YHBrI (R3m)

The starting structure is a calculated one from the Alexandria database (agm005189465).

VASP relaxed the cell in HSE06+D3, with PBE PAW potentials (H, Br, Y_sv, I_GW), a 520 eV cutoff, Gaussian smearing of 0.02 eV, 25% exact exchange screened at 0.2 1/Å, Pulay mixing, and energies, forces and stresses corrected to twice the k-points along each axis by r2SCAN's change. That geometry also served for LDA+SOC (GPAW). A copy was also relaxed with r2SCAN+D3(BJ) (VASP).

Computing times, on virtual CPUs of a shared Intel Xeon server
Method | k-points | One run
HSE06+D3 (VASP) | 6×6×6 | not given
r2SCAN+D3(BJ) (VASP) | 9×9×9 | not given
LDA+SOC (GPAW) | 9×9×9 | 3.9 min on 2 CPUs
rSCAN (VASP) | 9×9×9 | not given
TASK (VASP) | 9×9×9 | not given
HSEsol (VASP) | 5×5×5 | not given
One run is the wall time to compute the 4-atom cell from scratch, at fixed geometry with those k-points, plus any analysis of its bands, orbitals and charges, which differs between methods. Semilocal runs correct the energies, forces and stresses of HSE06+D3 (VASP) for a coarse k-mesh, and a single run's time leaves them out.

The formation energy's elemental references include the Br2 molecule and the I2 molecule. HSE06+D3 (VASP): In tests on layered crystals, this functional mostly had a layer's own lattice within 1%, but put the layers 2 to 3% too far apart.

Band gap (eV): HSE06+D3 gives 4.10, r2SCAN+D3(BJ) gives 3.53, LDA+SOC gives 2.74
Formation energy (eV/atom): r2SCAN+D3(BJ) gives −1.748
Volume per atom (Å³): HSE06+D3 gives 24.87, r2SCAN+D3(BJ) gives 24.37
Harmonic-mean electron mass (m_e): r2SCAN+D3(BJ) gives 1.037
Harmonic-mean hole mass (m_e): r2SCAN+D3(BJ) gives 0.97

In HSE06+D3 the gap is indirect. TASK in the program VASP disagrees on the harmonic-mean electron mass, giving 1.384 m_e.

At 0 K, the machine-learned potential PET-OMat-S+D3(BJ) finds no imaginary vibration in a supercell of 16 atoms.

{"space_group": "R3m (No. 160, hexagonal axes)", "abc_angstrom": [3.898, 3.898, 22.681], "angles": [90, 90, 120], "sites": [["H", "3a", 0, 0, 0.3347], ["Br", "3a", 0, 0, 0.5843], ["Y", "3a", 0, 0, 0.9999], ["I", "3a", 0, 0, 0.7604]]}